Relaxed structures: Hf3ZrN2

In Hf3ZrN2, one N atom in 12 (next to 4 Hf and 2 Zr) was replaced by C, O or F. All runs used one cell of 36 atoms, in which the atoms and the lattice relaxed.

Hf3ZrN2 (C2/m), relaxed in r2SCAN+rVV10:
{"group": "C2/m", "cell": {"a": 11.781, "b": 3.233, "c": 11.185, "beta": 118.53}, "sites": [["Hf", "4i", 0.127, 0, 0.4806], ["Hf", "4i", 0.1278, 0.5, 0.7302], ["Hf", "4i", 0.128, 0, 0.98], ["N", "4i", 0.2475, 0.5, 0.6214], ["N", "4i", 0.2491, 0, 0.8761], ["Zr", "4i", 0.1246, 0.5, 0.2278]]}

Hf3ZrN2 (C2/m), relaxed in HSE06:
{"group": "C2/m", "cell": {"a": 11.795, "b": 3.245, "c": 11.232, "beta": 118.58}, "sites": [["Hf", "4i", 0.1281, 0, 0.4814], ["Hf", "4i", 0.1285, 0, 0.9798], ["Hf", "4i", 0.1291, 0.5, 0.7315], ["N", "4i", 0.248, 0.5, 0.6222], ["N", "4i", 0.2495, 0, 0.8761], ["Zr", "4i", 0.1262, 0.5, 0.2285]]}

C substituting for N (next to 4 Hf and 2 Zr) in Hf3ZrN2 (C2/m), 1 in 12, relaxed in r2SCAN:
36
Lattice="5.9144 4.8678 0.0069 -5.9144 4.8678 -0.0069 0.5523 -4.8678 9.8759" pbc="T T T"
Hf -1.624 3.245 0.187
Hf 4.291 4.868 0.194
Hf -1.634 6.49 0.191
N 2.302 1.623 1.229
N -3.611 3.245 1.216
N 2.303 4.868 1.223
Zr 0.258 1.623 2.25
Zr 0.251 4.855 2.244
Zr 0.251 8.126 2.244
Hf -2.952 1.623 2.643
Hf -2.976 4.869 2.645
Hf 2.939 3.244 2.652
N 0.957 0.005 3.74
N 0.957 3.24 3.74
C 0.957 6.49 3.727
Hf -1.057 0 4.761
Hf 4.835 1.623 4.767
Hf -1.057 3.245 4.761
Hf 1.625 1.623 5.133
Hf -4.29 3.254 5.128
Hf 1.624 4.859 5.135
N -0.405 -1.62 6.141
N -0.403 1.623 6.135
N -0.405 4.865 6.141
Hf 3.515 0 7.224
Hf -2.388 1.623 7.22
Hf 3.515 3.246 7.224
Zr 0.296 -3.245 7.627
Zr 0.299 0.002 7.634
Zr 0.299 3.243 7.634
N -1.752 -0.003 8.65
N -1.752 3.248 8.65
N 4.163 1.623 8.656
Hf 2.173 -1.625 9.673
Hf -3.741 0.003 9.666
Hf 2.177 1.623 9.68

C substituting for N (next to 4 Hf and 2 Zr) in Hf3ZrN2 (C2/m), 1 in 12, relaxed in PBEsol:
36
Lattice="5.8738 4.8334 0.0058 -5.8738 4.8334 -0.0058 0.5467 -4.8334 9.8021" pbc="T T T"
Hf -1.616 3.221 0.184
Hf 4.258 4.835 0.19
Hf -1.626 6.445 0.187
N 2.28 1.611 1.219
N -3.592 3.222 1.211
N 2.282 4.834 1.217
Zr 0.265 1.611 2.242
Zr 0.255 4.82 2.236
Zr 0.255 8.069 2.236
Hf -2.934 1.611 2.626
Hf 2.914 3.223 2.633
Hf -2.96 4.833 2.627
N 0.946 0.003 3.704
N 0.946 3.219 3.704
C 0.945 6.445 3.693
Hf -1.047 -0.002 4.723
Hf 4.802 1.611 4.727
Hf -1.047 3.224 4.723
Hf 1.608 1.611 5.096
Hf -4.262 3.231 5.092
Hf 1.612 4.824 5.098
N -0.397 -1.611 6.103
N -0.395 1.611 6.099
N -0.397 4.833 6.103
Hf 3.495 0.001 7.17
Hf -2.368 1.611 7.165
Hf 3.495 3.222 7.17
Zr 0.282 -3.222 7.558
Zr 0.285 0.002 7.566
Zr 0.285 3.22 7.566
N -1.738 -0.003 8.584
N 4.136 1.611 8.589
N -1.738 3.225 8.584
Hf 2.16 -1.613 9.604
Hf -3.713 0.002 9.598
Hf 2.163 1.611 9.612

C substituting for N (next to 4 Hf and 2 Zr) in Hf3ZrN2 (C2/m), 1 in 12, relaxed in r2SCAN+rVV10:
36
Lattice="5.8995 4.853 0.0087 -5.8995 4.853 -0.0087 0.5539 -4.853 9.8493" pbc="T T T"
Hf -1.617 3.235 0.186
Hf 4.283 4.853 0.195
Hf -1.628 6.471 0.191
N 2.296 1.618 1.226
N -3.602 3.235 1.212
N 2.298 4.853 1.221
Zr 0.255 1.618 2.242
Zr 0.248 4.84 2.236
Zr 0.248 8.102 2.236
Hf -2.94 1.618 2.636
Hf 2.934 3.235 2.647
Hf -2.965 4.853 2.638
N 0.955 0.006 3.73
N 0.955 3.23 3.73
C 0.956 6.471 3.716
Hf -1.055 0 4.746
Hf -1.055 3.236 4.746
Hf 4.821 1.618 4.754
Hf 1.625 1.618 5.121
Hf -4.275 3.245 5.114
Hf 1.625 4.843 5.123
N -0.402 -1.615 6.125
N -0.4 1.618 6.119
N -0.402 4.851 6.125
Hf 3.506 0 7.205
Hf -2.382 1.618 7.199
Hf 3.506 3.236 7.205
Zr 0.3 -3.235 7.607
Zr 0.304 0.002 7.615
Zr 0.304 3.233 7.615
N -1.745 -0.003 8.626
N 4.155 1.618 8.634
N -1.745 3.238 8.626
Hf 2.168 -1.62 9.647
Hf -3.731 0.003 9.638
Hf 2.172 1.618 9.654

C substituting for N (next to 4 Hf and 2 Zr) in Hf3ZrN2 (C2/m), 1 in 12, relaxed in HSE06:
36
Lattice="5.9128 4.8745 -0.0015 -5.9128 4.8745 0.0015 0.5381 -4.8745 9.8747" pbc="T T T"
Hf -1.628 3.252 0.194
Hf 4.285 4.873 0.192
Hf -1.643 6.499 0.199
N 2.296 1.625 1.225
N -3.615 3.249 1.222
N 2.298 4.875 1.22
Zr 0.262 4.858 2.246
Zr 0.262 8.14 2.246
Zr 0.267 1.625 2.255
Hf -2.961 1.625 2.636
Hf 2.925 3.246 2.634
Hf -2.988 4.878 2.636
N 0.949 0.005 3.731
N 0.949 3.245 3.731
C 0.95 6.499 3.718
Hf -1.053 0.004 4.771
Hf 4.833 1.625 4.767
Hf -1.053 3.246 4.771
Hf 1.61 1.625 5.126
Hf -4.305 3.261 5.131
Hf 1.608 4.864 5.129
N -0.412 -1.623 6.149
N -0.409 1.625 6.145
N -0.412 4.873 6.149
Hf 3.51 -0.002 7.227
Hf -2.387 1.625 7.233
Hf 3.51 3.252 7.227
Zr 0.269 -3.25 7.625
Zr 0.276 0.002 7.632
Zr 0.276 3.247 7.632
N 4.153 1.625 8.649
N -1.761 -0.003 8.651
N -1.761 3.253 8.651
Hf 2.162 -1.627 9.662
Hf -3.75 0.003 9.664
Hf 2.171 1.625 9.669

O substituting for N (next to 4 Hf and 2 Zr) in Hf3ZrN2 (C2/m), 1 in 12, relaxed in r2SCAN:
36
Lattice="5.9003 4.8614 -0.0012 -5.9003 4.8614 0.0012 0.5373 -4.8614 9.8513" pbc="T T T"
Hf -1.616 3.241 0.197
Hf 4.284 4.862 0.196
Hf -1.614 6.482 0.197
N 2.297 1.62 1.216
N -3.603 3.244 1.22
N 2.297 4.859 1.219
Zr 0.248 1.62 2.244
Zr 0.243 4.841 2.23
Zr 0.243 8.122 2.23
Hf -2.917 1.62 2.646
Hf 2.948 3.239 2.661
Hf -2.952 4.863 2.663
N 0.95 -0.002 3.729
N 0.95 3.243 3.729
O 0.945 6.482 3.741
Hf -1.083 0.001 4.732
Hf 4.78 1.62 4.747
Hf -1.083 3.24 4.732
Hf 1.619 1.62 5.12
Hf -4.268 3.266 5.141
Hf 1.632 4.836 5.14
N -0.411 -1.62 6.119
N -0.414 1.62 6.124
N -0.411 4.861 6.119
Hf 3.491 0 7.189
Hf -2.414 1.62 7.185
Hf 3.491 3.241 7.189
Zr 0.28 -3.241 7.597
Zr 0.286 0.002 7.602
Zr 0.286 3.239 7.602
N -1.759 0.004 8.632
N 4.142 1.62 8.631
N -1.759 3.237 8.632
Hf 2.153 -1.622 9.655
Hf -3.747 0.001 9.656
Hf 2.158 1.62 9.659

O substituting for N (next to 4 Hf and 2 Zr) in Hf3ZrN2 (C2/m), 1 in 12, relaxed in PBEsol:
36
Lattice="5.853 4.8318 -0.006 -5.853 4.8318 0.006 0.525 -4.8318 9.7904" pbc="T T T"
Hf -1.606 3.222 0.194
Hf 4.247 4.831 0.188
Hf -1.603 6.442 0.196
N 2.276 1.611 1.21
N -3.576 3.225 1.216
N 2.277 4.828 1.21
Zr 0.254 1.611 2.24
Zr 0.254 4.813 2.227
Zr 0.254 8.071 2.227
Hf -2.908 1.611 2.626
Hf 2.918 3.219 2.639
Hf -2.935 4.834 2.645
N 0.935 0.001 3.698
N 0.935 3.22 3.698
O 0.931 6.442 3.707
Hf -1.073 0.002 4.706
Hf 4.75 1.611 4.719
Hf -1.073 3.219 4.706
Hf 1.596 1.611 5.085
Hf -4.249 3.245 5.109
Hf 1.604 4.808 5.103
N -0.412 -1.608 6.092
N -0.413 1.611 6.094
N -0.412 4.829 6.092
Hf 3.463 -0.001 7.145
Hf -2.396 1.611 7.147
Hf 3.463 3.222 7.145
Zr 0.263 -3.221 7.542
Zr 0.267 0.002 7.546
Zr 0.267 3.22 7.546
N -1.749 0.004 8.578
N 4.105 1.611 8.573
N -1.749 3.217 8.578
Hf 2.132 -1.612 9.598
Hf -3.721 0.002 9.604
Hf 2.136 1.611 9.6

O substituting for N (next to 4 Hf and 2 Zr) in Hf3ZrN2 (C2/m), 1 in 12, relaxed in r2SCAN+rVV10:
36
Lattice="5.8856 4.8477 -0.0004 -5.8856 4.8477 0.0004 0.5373 -4.8477 9.8238" pbc="T T T"
Hf -1.61 3.232 0.197
Hf 4.275 4.848 0.197
Hf -1.608 6.464 0.197
N 2.291 1.616 1.213
N -3.594 3.234 1.217
N 2.291 4.845 1.216
Zr 0.245 1.616 2.237
Zr 0.241 4.829 2.223
Zr 0.241 8.098 2.223
Hf -2.91 1.616 2.64
Hf 2.943 3.23 2.655
Hf -2.943 4.849 2.656
N 0.948 -0.002 3.718
N 0.948 3.234 3.718
O 0.943 6.464 3.729
Hf -1.081 0.001 4.718
Hf 4.769 1.616 4.733
Hf -1.081 3.23 4.718
Hf 1.617 1.616 5.107
Hf -4.256 3.256 5.127
Hf 1.63 4.824 5.126
N -0.409 -1.616 6.102
N -0.412 1.616 6.108
N -0.409 4.848 6.102
Hf 3.482 0 7.168
Hf -2.409 1.616 7.164
Hf 3.482 3.232 7.168
Zr 0.283 -3.232 7.578
Zr 0.288 0.001 7.583
Zr 0.288 3.23 7.583
N -1.754 0.004 8.607
N 4.133 1.616 8.607
N -1.754 3.228 8.607
Hf 2.147 -1.617 9.627
Hf -3.738 0.001 9.628
Hf 2.152 1.616 9.631

O substituting for N (next to 4 Hf and 2 Zr) in Hf3ZrN2 (C2/m), 1 in 12, relaxed in HSE06:
36
Lattice="5.8996 4.8645 -0.006 -5.8996 4.8645 0.006 0.5292 -4.8645 9.8441" pbc="T T T"
Hf -1.62 3.242 0.202
Hf 4.279 4.866 0.196
Hf -1.618 6.486 0.202
N 2.292 1.622 1.213
N -3.608 3.246 1.223
N 2.292 4.862 1.217
Zr 0.256 1.622 2.244
Zr 0.251 4.842 2.23
Zr 0.251 8.13 2.23
Hf -2.921 1.622 2.643
Hf 2.942 3.241 2.652
Hf -2.958 4.866 2.658
N 0.944 0 3.718
N 0.944 3.243 3.718
O 0.94 6.486 3.728
Hf -1.081 0.001 4.732
Hf 4.779 1.622 4.742
Hf -1.081 3.242 4.732
Hf 1.611 1.622 5.114
Hf -4.277 3.269 5.14
Hf 1.622 4.839 5.134
N -0.413 -1.621 6.124
N -0.416 1.622 6.129
N -0.413 4.864 6.124
Hf 3.49 0.001 7.186
Hf -2.416 1.622 7.187
Hf 3.49 3.242 7.186
Zr 0.263 -3.243 7.586
Zr 0.269 0.002 7.594
Zr 0.269 3.241 7.594
N -1.762 0.004 8.628
N 4.138 1.622 8.622
N -1.762 3.239 8.628
Hf 2.149 -1.623 9.642
Hf -3.751 0.001 9.648
Hf 2.154 1.622 9.647

F substituting for N (next to 4 Hf and 2 Zr) in Hf3ZrN2 (C2/m), 1 in 12, relaxed in r2SCAN:
36
Lattice="5.9174 4.8652 0.0019 -5.9174 4.8652 -0.0019 0.544 -4.8652 9.862" pbc="T T T"
Hf -1.617 3.241 0.188
Hf 4.3 4.868 0.19
Hf -1.622 6.487 0.195
N 2.305 1.622 1.212
N -3.613 3.248 1.218
N 2.305 4.861 1.22
Zr 0.25 1.622 2.234
Zr 0.215 4.787 2.182
Zr 0.215 8.187 2.182
Hf -2.827 1.622 2.604
Hf 2.949 3.242 2.661
Hf -2.968 4.866 2.66
N 0.953 -0.008 3.733
N 0.953 3.252 3.733
F 0.907 6.487 3.757
Hf -1.073 -0.001 4.744
Hf -1.073 3.245 4.744
Hf 4.687 1.622 4.789
Hf 1.625 1.622 5.144
Hf -4.234 3.338 5.209
Hf 1.684 4.77 5.211
N -0.399 -1.626 6.119
N -0.413 1.622 6.139
N -0.399 4.869 6.119
Hf 3.505 0.004 7.202
Hf -2.416 1.622 7.187
Hf 3.505 3.24 7.202
Zr 0.277 -3.243 7.588
Zr 0.296 0.007 7.62
Zr 0.296 3.237 7.62
N -1.759 0.009 8.641
N 4.162 1.622 8.643
N -1.759 3.235 8.641
Hf 2.16 -1.628 9.653
Hf -3.758 0.006 9.651
Hf 2.175 1.622 9.678

F substituting for N (next to 4 Hf and 2 Zr) in Hf3ZrN2 (C2/m), 1 in 12, relaxed in PBEsol:
36
Lattice="5.8663 4.8395 -0.0077 -5.8663 4.8395 0.0077 0.5233 -4.8395 9.8018" pbc="T T T"
Hf -1.608 3.226 0.188
Hf 4.258 4.84 0.18
Hf -1.609 6.453 0.196
N 2.281 1.613 1.204
N -3.581 3.235 1.214
N 2.285 4.831 1.206
Zr 0.254 1.613 2.23
Zr 0.231 4.763 2.179
Zr 0.231 8.143 2.179
Hf -2.825 1.613 2.582
Hf 2.915 3.223 2.635
Hf -2.951 4.842 2.643
N 0.935 0 3.702
N 0.935 3.226 3.702
F 0.895 6.453 3.724
Hf -1.068 0 4.719
Hf -1.068 3.226 4.719
Hf 4.656 1.613 4.764
Hf 1.594 1.613 5.106
Hf -4.224 3.32 5.176
Hf 1.642 4.746 5.169
N -0.41 -1.61 6.097
N -0.417 1.613 6.11
N -0.41 4.837 6.097
Hf 3.47 0.001 7.158
Hf -2.403 1.613 7.153
Hf 3.47 3.225 7.158
Zr 0.253 -3.226 7.535
Zr 0.269 0.007 7.563
Zr 0.269 3.219 7.563
N -1.755 0.01 8.589
N 4.114 1.613 8.582
N -1.755 3.217 8.589
Hf 2.133 -1.621 9.597
Hf -3.733 0.007 9.605
Hf 2.146 1.613 9.619

F substituting for N (next to 4 Hf and 2 Zr) in Hf3ZrN2 (C2/m), 1 in 12, relaxed in r2SCAN+rVV10:
36
Lattice="5.9013 4.8519 0.0019 -5.9013 4.8519 -0.0019 0.5426 -4.8519 9.8337" pbc="T T T"
Hf -1.612 3.232 0.189
Hf 4.289 4.855 0.191
Hf -1.616 6.469 0.195
N 2.298 1.617 1.209
N -3.603 3.239 1.215
N 2.298 4.847 1.217
Zr 0.247 1.617 2.227
Zr 0.214 4.777 2.177
Zr 0.214 8.162 2.177
Hf -2.823 1.617 2.6
Hf 2.943 3.233 2.655
Hf -2.959 4.853 2.653
N 0.95 -0.008 3.722
N 0.95 3.242 3.722
F 0.907 6.469 3.745
Hf -1.072 -0.001 4.729
Hf -1.072 3.236 4.729
Hf 4.677 1.617 4.773
Hf 1.622 1.617 5.13
Hf -4.222 3.326 5.193
Hf 1.68 4.76 5.195
N -0.398 -1.621 6.102
N -0.411 1.617 6.122
N -0.398 4.855 6.102
Hf 3.494 0.004 7.18
Hf -2.411 1.617 7.166
Hf 3.494 3.231 7.18
Zr 0.279 -3.235 7.568
Zr 0.298 0.006 7.599
Zr 0.298 3.228 7.599
N -1.754 0.009 8.616
N 4.15 1.617 8.618
N -1.754 3.226 8.616
Hf 2.152 -1.623 9.624
Hf -3.749 0.006 9.622
Hf 2.167 1.617 9.649

F substituting for N (next to 4 Hf and 2 Zr) in Hf3ZrN2 (C2/m), 1 in 12, relaxed in HSE06:
36
Lattice="5.9194 4.867 0.0018 -5.9194 4.867 -0.0018 0.544 -4.867 9.8511" pbc="T T T"
Hf -1.62 3.24 0.19
Hf 4.299 4.872 0.192
Hf -1.625 6.489 0.198
N 2.303 1.622 1.212
N -3.621 3.248 1.219
N 2.299 4.864 1.221
Zr 0.258 1.622 2.231
Zr 0.218 4.78 2.178
Zr 0.218 8.199 2.178
Hf -2.82 1.622 2.601
Hf 2.948 3.243 2.656
Hf -2.971 4.868 2.654
N 0.95 -0.007 3.722
N 0.95 3.251 3.722
F 0.915 6.489 3.735
Hf -1.069 -0.001 4.74
Hf -1.069 3.246 4.74
Hf 4.691 1.622 4.783
Hf 1.625 1.622 5.142
Hf -4.239 3.344 5.209
Hf 1.681 4.768 5.211
N -0.396 -1.625 6.122
N -0.411 1.622 6.14
N -0.396 4.87 6.122
Hf 3.507 0.006 7.196
Hf -2.415 1.622 7.18
Hf 3.507 3.239 7.196
Zr 0.265 -3.245 7.573
Zr 0.29 0.007 7.612
Zr 0.29 3.237 7.612
N -1.757 0.008 8.632
N 4.167 1.622 8.632
N -1.757 3.237 8.632
Hf 2.158 -1.627 9.635
Hf -3.762 0.005 9.634
Hf 2.178 1.622 9.665
